Relaxed structures: Zr2Se3S3

Sheets with different numbers of (001) layers were taken from layered Zr2Se3S3, stacked as in the bulk. Indices refer to the conventional cell of the ordered crystal (Pm). Each sheet stands free in vacuum, and its atoms and in-plane lattice relaxed.

Zr2Se3S3 (Pm), relaxed in PBE+D3(BJ) (GPAW):
{"group": "Pm", "cell": {"a": 5.261, "b": 3.677, "c": 9.069, "beta": 97.04}, "sites": [["S", "1a", 0.5361, 0, 0.8222], ["S", "1b", 0.4756, 0.5, 0.1666], ["S", "1b", 0.8722, 0.5, 0.1617], ["Se", "1a", 0.119, 0, 0.8559], ["Se", "1a", 0.2354, 0, 0.4397], ["Se", "1b", 0.7628, 0.5, 0.5567], ["Zr", "1a", 0.713, 0, 0.3323], ["Zr", "1b", 0.2859, 0.5, 0.6649]]}

A sheet of Zr2Se3S3 (Pm), 1 layer, relaxed in PBE+D3(BJ) (GPAW):
8
Lattice="3.6765 0 0 0 5.2646 0 0 0 19.2558" pbc="T T F"
Se 0 0.786 6.476
S 0 3.018 6.805
Zr 1.838 1.869 8.218
Se 1.838 4.499 9.2
Se 0 1.854 10.244
Zr 0 4.488 11.223
S 1.838 0.274 12.742
S 1.838 3.442 12.747

A sheet of Zr2Se3S3 (Pm), 2 layers, relaxed in PBE+D3(BJ) (GPAW):
16
Lattice="3.6763 0 0 0 5.2605 0 0 0 28.273" pbc="T T F"
Se 0 0.786 6.467
S 0 3.019 6.797
Zr 1.838 1.869 8.21
Se 1.838 4.498 9.19
Se 0 1.853 10.237
Zr 0 4.485 11.212
S 1.838 0.255 12.744
S 1.838 3.423 12.706
Se 0 1.89 15.524
S 0 4.123 15.828
Zr 1.838 2.981 17.247
Se 1.838 0.349 18.226
Se 0 2.967 19.272
Zr 0 0.338 20.25
S 1.838 1.388 21.768
S 1.838 4.552 21.773
